Relaxed structures: MnRuP2

Biaxial strain was applied to MnRuP2 in the (100) plane. Positive strain is tensile. Indices refer to the conventional cell of the ordered crystal (P21/m). The atoms and the rest of the lattice relaxed, so that the only stress is the imposed one.

MnRuP2 (P21/m), -1.5% biaxial strain in the (100) plane, relaxed in PBEsol (GPAW):
{"group": "P2_1/m", "cell": {"a": 5.505, "b": 2.909, "c": 5.938, "beta": 90.63}, "sites": [["Mn", "2e", 0.4944, 0.25, 0.7002], ["P", "2e", 0.2091, 0.75, 0.5574], ["P", "2e", 0.3258, 0.25, 0.0593], ["Ru", "2e", 0.0044, 0.75, 0.2058]]}

MnRuP2 (P21/m), -3% biaxial strain in the (100) plane, relaxed in PBEsol (GPAW):
{"group": "P2_1/m", "cell": {"a": 5.576, "b": 2.865, "c": 5.848, "beta": 90.56}, "sites": [["Mn", "2e", 0.4924, 0.25, 0.6995], ["P", "2e", 0.2094, 0.75, 0.5571], ["P", "2e", 0.3261, 0.25, 0.0586], ["Ru", "2e", 0.0067, 0.75, 0.2052]]}

MnRuP2 (P21/m), -4.5% biaxial strain in the (100) plane, relaxed in PBEsol (GPAW):
{"group": "P2_1/m", "cell": {"a": 5.657, "b": 2.821, "c": 5.757, "beta": 90.52}, "sites": [["Mn", "2e", 0.4913, 0.25, 0.6985], ["P", "2e", 0.2101, 0.75, 0.557], ["P", "2e", 0.3259, 0.25, 0.0579], ["Ru", "2e", 0.008, 0.75, 0.2046]]}

MnRuP2 (P21/m), -4.5% biaxial strain in the (100) plane, other dimensions held, relaxed in PBEsol (GPAW):
{"group": "P2_1/m", "cell": {"a": 5.441, "b": 2.821, "c": 5.757, "beta": 90.71}, "sites": [["Mn", "2e", 0.4909, 0.25, 0.6985], ["P", "2e", 0.208, 0.75, 0.5564], ["P", "2e", 0.3286, 0.25, 0.0576], ["Ru", "2e", 0.0085, 0.75, 0.2039]]}
